Relaxed structures: CdSiAs2

In CdSiAs2, every Cd atom was replaced by Mg or Zn. Each began in the structure of CdSiAs2, and the atoms and the lattice relaxed within its symmetry.

ZnSiAs2 (I-42d), held on the lattice of CdSiAs2, relaxed in PBEsol (VASP):
{"group": "I-42d", "cell": {"a": 5.884, "c": 10.98}, "sites": [["As", "8d", 0.2353, 0.25, 0.625], ["Si", "4b", 0, 0, 0.5], ["Zn", "4a", 0, 0, 0]]}

ZnSiAs2 (I-42d), held on the lattice of CdSiAs2, relaxed in PBE (GPAW):
{"group": "I-42d", "cell": {"a": 5.967, "c": 11.113}, "sites": [["As", "8d", 0.2331, 0.25, 0.625], ["Si", "4b", 0, 0, 0.5], ["Zn", "4a", 0, 0, 0]]}

ZnSiAs2 (I-42d), held on the lattice of CdSiAs2, relaxed in r2SCAN (VASP):
{"group": "I-42d", "cell": {"a": 5.92, "c": 10.942}, "sites": [["As", "8d", 0.2322, 0.25, 0.625], ["Si", "4b", 0, 0, 0.5], ["Zn", "4a", 0, 0, 0]]}

ZnSiAs2 (I-42d), held on the lattice of CdSiAs2, relaxed in LDA (CP2K):
{"group": "I-42d", "cell": {"a": 5.829, "c": 10.935}, "sites": [["As", "8d", 0.2372, 0.25, 0.625], ["Si", "4b", 0, 0, 0.5], ["Zn", "4a", 0, 0, 0]]}
